Crystal record: Ca6PSbCl6 (P4/mmm)

Ca6PSbCl6 was derived from Ca6PAsCl6 (P4/mmm; itself made from Ca3PCl3 by substitution) by replacing As by Sb.

PBE: plane-wave DFT (VASP), gave the structure
HSE06@PBE: hybrid DFT (GPAW), at the PBE geometry
PET-OMAD-S: machine-learned potential, relaxed for itself
r2SCAN: meta-GGA DFT (VASP), at the PBE geometry

Computing times, on virtual CPUs of a shared server
Method | k-points | One run
PBE (VASP) | 5×5×2 | not given
r2SCAN (VASP) | 5×5×2 | not given
HSE06@PBE (GPAW) | 3×3×1 | 96 s on 4 CPUs
PET-OMAD-S | n/a | under 1 s on 1 CPU
One run is the wall time to compute the 14-atom cell from scratch, at fixed geometry with those k-points, plus any analysis of its bands, orbitals and charges, which differs between methods.

The formation energy's elemental references include orthorhombic P.

Band gap (eV): PBE gives 1.76, HSE06@PBE gives 2.82, r2SCAN gives 2.12
Formation energy (eV/atom): PBE gives −1.956, PET-OMAD-S gives −1.978
Volume per atom (Å³): PBE gives 28.62, PET-OMAD-S gives 27.21
Mean static permittivity: PBE gives 13.3
Bulk modulus (GPa): PBE gives 35, PET-OMAD-S gives 39
Harmonic-mean electron mass (m_e): PBE gives 0.463
Harmonic-mean hole mass (m_e): PBE gives 0.40
Mean electronic permittivity: PBE gives 4.46
Shear modulus (GPa): PBE gives 23, PET-OMAD-S gives 25
Debye temperature from elasticity (K): PBE gives 329, PET-OMAD-S gives 339

In PBE the gap is direct; the valence edge is mainly Sb p; the conduction edge is mainly Ca d.

At 0 K, PBE finds no imaginary vibration at the zone centre.

The crystal is tetragonal (P4/mmm). Its primitive cell in fractional coordinates:
a, b, c = 5.858, 5.858, 11.676 Å; α, β, γ = 90°, 90°, 90°
P 0 0 0.5
Cl 0.5 0 0.2551
Cl 0.5 0.5 0
Cl 0 0.5 0.2551
Cl 0.5 0 0.7449
Cl 0.5 0.5 0.5
Cl 0 0.5 0.7449
Ca 0.5 0 0
Ca 0 0.5 0
Ca 0 0 0.2622
Ca 0.5 0 0.5
Ca 0 0.5 0.5
Ca 0 0 0.7378
Sb 0 0 0